Computed properties of YFe2N6 (P6/mmm)

YFe2N6 was modelled from YMn2O6 (P-31m) by replacing Mn by Zn, then replacing Zn by Fe, then replacing O by N.

PBEsol: plane-wave DFT (VASP), gave the structure
SCAN+rVV10: meta-GGA DFT (VASP), relaxed for itself

Computing times, on virtual CPUs of a shared Intel Xeon server
Method | k-points | One run
PBEsol (VASP) | 7×7×6 | not given
r2SCAN (Quantum ESPRESSO) | 7×7×6 | 2.7 min on 6 CPUs
SCAN+rVV10 (VASP) | 7×7×6 | not given
PBEsol+DMFT (w2dynamics) | 10×8×8 | not given
One run is the wall time to compute the 9-atom cell from scratch, at fixed geometry with those k-points, plus any analysis of its bands, orbitals and charges, which differs between methods. DMFT's k-points and times are for primitive cells, which can have fewer atoms, and one run covers its bands and all the iterations of its loop.

An atom moved by 0.8 Å as the cell relaxed, so its bonds may not be those that it was built with. The cell's proportions changed by 40% as it relaxed. A machine-learned potential finds that this structure, once disturbed, distorts and gains at least 117 meV per atom. PBEsol: This metal's phonons change too much with the k-mesh or smearing to give. The properties listed below are for a state with no moment on Fe. SCAN+rVV10 is the meta-GGA SCAN with nonlocal correlation for dispersion forces. The density of states is a broadened average over interpolated bands, and can be 20% or more from the value at the Fermi level itself.

The crystal is hexagonal (P6/mmm). Its primitive cell in extended XYZ format, in Å:
9
Lattice="5.1576 0 0 -2.5788 4.4666 0 0 0 3.6669" pbc="T T T"
N 2.579 0 0.641
N 2.579 0 3.026
N -1.289 2.233 0.641
N -1.289 2.233 3.026
N 1.289 2.233 0.641
N 1.289 2.233 3.026
Fe 0 2.978 1.833
Fe 2.579 1.489 1.833
Y 0 0 0

At 0 K, PBEsol finds it unstable, with imaginary vibration at the zone centre (down to 157i cm⁻¹).

Property | Method and value
Formation energy (eV/atom) | PBEsol gives −0.218, SCAN+rVV10 gives −0.145
Volume per atom (Å³) | PBEsol gives 9.39, SCAN+rVV10 gives 9.52
Density of states at E_F (states/eV per atom) | PBEsol gives 0.28, SCAN+rVV10 gives 0.27

It has no band gap in PBEsol. In GPAW, PBEsol gives a formation energy of −0.164 eV/atom. With 9×9×8 k-points in place of 7×7×6, PBEsol gives a density of states at E_F of 0.25 states/eV per atom. Dynamical mean-field theory (PBEsol+DMFT in w2dynamics; U = 7.2 eV and J = 0.82 eV on Fe d; a static U of 6 eV on N p) describes the paramagnet at 600 K. Such results depend on U and J, and some true Mott insulators stay metals. The paramagnet is a Fermi liquid. It has a mass enhancement of 1.2 and no large unscreened d moment.